Relaxed structures: TlInP2

Biaxial strain was applied to TlInP2 in the (11-20) plane. Positive strain is tensile. Indices refer to the conventional cell of the ordered crystal (R3m). On the cubic axes of the simpler crystal in which In and Tl aren't told apart, (11-20) is of the type {110}. The atoms and the rest of the lattice relaxed, so that the only stress is the imposed one.

TlInP2 (R3m), -2% biaxial strain in the (11-20) plane, relaxed in PBE:
{"group": "Cm", "cell": {"a": 7.245, "b": 4.328, "c": 7.243, "beta": 109.48}, "sites": [["In", "2a", 0.4993, 0.5, 0.0024], ["P", "2a", 0.3749, 0, 0.1182], ["P", "2a", 0.378, 0.5, 0.6287], ["Tl", "2a", 0.4978, 0, 0.5008]]}

TlInP2 (R3m), -1% biaxial strain in the (11-20) plane, relaxed in PBE:
{"group": "Cm", "cell": {"a": 7.319, "b": 4.298, "c": 7.317, "beta": 109.48}, "sites": [["In", "2a", 0.4998, 0.5, 0.0016], ["P", "2a", 0.374, 0, 0.1189], ["P", "2a", 0.3774, 0.5, 0.6295], ["Tl", "2a", 0.4988, 0, 0.5]]}

TlInP2 (R3m), +1% biaxial strain in the (11-20) plane, relaxed in PBE:
{"group": "Cm", "cell": {"a": 7.467, "b": 4.242, "c": 7.465, "beta": 109.48}, "sites": [["In", "2a", 0.4993, 0.5, 0.9998], ["P", "2a", 0.1238, 0, 0.3691], ["P", "2a", 0.1275, 0.5, 0.8799], ["Tl", "2a", 0.4994, 0, 0.5012]]}

TlInP2 (R3m), +2% biaxial strain in the (11-20) plane, relaxed in PBE:
{"group": "Cm", "cell": {"a": 7.541, "b": 4.218, "c": 7.539, "beta": 109.48}, "sites": [["In", "2a", 0.0011, 0, 0.9996], ["P", "2a", 0.372, 0, 0.1206], ["P", "2a", 0.3757, 0.5, 0.6315], ["Tl", "2a", 0.0012, 0.5, 0.4983]]}

TlInP2 (R3m), +2% biaxial strain in the (11-20) plane, other dimensions held, relaxed in PBE:
{"group": "Cm", "cell": {"a": 7.541, "b": 4.268, "c": 7.539, "beta": 109.48}, "sites": [["In", "2a", 0.4993, 0.5, 0], ["P", "2a", 0.1239, 0, 0.3689], ["P", "2a", 0.1276, 0.5, 0.88], ["Tl", "2a", 0.4993, 0, 0.5011]]}
